Relaxed structures: ZnCdTe2

One point defect at a time was put into ZnCdTe2: Te vacancy (next to 3 Cd and 1 Zn); Te vacancy (next to 1 Cd and 3 Zn). The perfect cell has 28 atoms. Its lattice was held, and the atoms relaxed.

A neutral Te vacancy (next to 1 Cd and 3 Zn) in ZnCdTe2 (R3m), 28-atom cell, relaxed in PBE (VASP):
27
Lattice="-4.5185 -5.2175 -7.4236 -2.2593 6.5219 -7.4236 6.7778 -1.3044 -7.4236" pbc="T T T"
Te 0.18 -0.114 -19.541
Cd 1.486 -1.707 -17.209
Te -2.343 -1.31 -15.72
Te -0.109 2.631 -15.729
Zn 0.017 -2.594 -15.134
Zn 2.282 -6.472 -14.794
Zn -2.295 1.212 -14.687
Zn 2.231 2.021 -14.673
Te 0.066 -2.564 -12.41
Te 2.263 1.318 -12.164
Te -4.498 -2.346 -12.097
Te -2.591 1.134 -12.052
Cd -2.246 -3.824 -11.299
Cd -0.139 0.056 -11.293
Cd 2.193 -4.002 -11.222
Cd 4.66 0.014 -11.202
Cd -2.261 3.779 -11.219
Cd 2.273 4.02 -11.171
Te -2.201 -3.982 -8.364
Te 0.058 0.064 -8.353
Te 4.53 -0.063 -8.318
Te -2.228 3.987 -8.317
Zn 2.266 -1.283 -7.486
Zn -1.648 -1.646 -7.3
Zn -0.037 2.646 -7.327
Te -2.277 -1.313 -4.795
Te 2.217 -1.285 -4.813
